Relaxed structures: CdP2

The crystal structure of CdP2 was changed from P43212 to pyrite or Pna21. The composition was held, and the atoms and the lattice relaxed within each structure's symmetry.

CdP2 (P43212), relaxed in r2SCAN (VASP):
{"group": "P4_32_12", "cell": {"a": 5.311, "c": 19.853}, "sites": [["Cd", "8b", 0.1261, 0.6526, 0.0483], ["P", "8b", 0.0201, 0.9763, 0.6241], ["P", "8b", 0.1932, 0.285, 0.8155]]}

CdP2 (P43212), relaxed in PBE (GPAW):
{"group": "P4_32_12", "cell": {"a": 5.355, "c": 19.95}, "sites": [["Cd", "8b", 0.1272, 0.653, 0.0486], ["P", "8b", 0.0204, 0.9771, 0.6241], ["P", "8b", 0.1915, 0.2871, 0.815]]}

CdP2 (Pa-3), relaxed in r2SCAN (VASP):
{"group": "Pa-3", "cell": {"a": 6.368}, "sites": [["Cd", "4a", 0, 0, 0], ["P", "8c", 0.0923, 0.5923, 0.9077]]}

CdP2 (Pa-3), relaxed in PBE (GPAW):
{"group": "Pa-3", "cell": {"a": 6.389}, "sites": [["Cd", "4a", 0, 0, 0], ["P", "8c", 0.0934, 0.5934, 0.9066]]}
